Computed properties of Li2In2SSe3 (C2)

This crystal was modelled from Cu2In2SSe3 (C2; itself made from CuInSe2 by substitution) by replacing Cu by Li.

How was it computed?
The geometry is from LDA (VASP, 520 eV cutoff) under symmetry constraints. Single-point runs followed with PBE+D3 (GPAW). Values from the machine-learned potential MACE-MPA-0 follow a separate relaxation.

Computing times, on virtual CPUs of a shared server
Method | k-points | One run
LDA (VASP) | 5×5×5 | not given
PBE+D3 (GPAW) | 5×5×5 | 2.1 min on 2 CPUs
MACE-MPA-0 | n/a | under 1 s on 1 CPU
One run is the wall time to compute the 8-atom cell from scratch, at fixed geometry with those k-points, plus any analysis of its bands, orbitals and charges, which differs between methods.

The formation energy's elemental references include the S8 molecule.

Where are the atoms?
data_Li2In2SSe3
_symmetry_space_group_name_H-M 'C2'
_symmetry_Int_Tables_number 5
_cell_length_a 12.781
_cell_length_b 5.831
_cell_length_c 5.741
_cell_angle_alpha 90
_cell_angle_beta 116.34
_cell_angle_gamma 90
loop_
_atom_site_label
_atom_site_fract_x
_atom_site_fract_y
_atom_site_fract_z
S1 0 0.6283 0.5
Li1 0.3823 0.3666 0.1465
Se1 0.2498 0.6296 0.2298
Se2 0 0.1155 0
In1 0.1247 0.382 0.3785

Li has 1 S at 2.37 and 3 Se at 2.48 to 2.49 Å; In has 1 S at 2.47 and 3 Se at 2.56 to 2.57 Å.

What does the calculation predict?
Property | Method and value
Band gap (eV) | LDA gives 1.66, PBE+D3 gives 1.85
Formation energy (eV/atom) | LDA gives −0.893, MACE-MPA-0 gives −0.902
Volume per atom (Å³) | LDA gives 23.97, MACE-MPA-0 gives 26.00
Bulk modulus (GPa) | MACE-MPA-0 gives 31
Harmonic-mean electron mass (m_e) | LDA gives 0.215
Harmonic-mean hole mass (m_e) | LDA gives 0.42

In LDA the gap is direct; the valence edge is mainly Se p; the conduction edge is mainly In s, Se p and Se s.

What is known of its stability?
At 0 K, MACE-MPA-0 finds no imaginary vibration in a supercell of 64 atoms.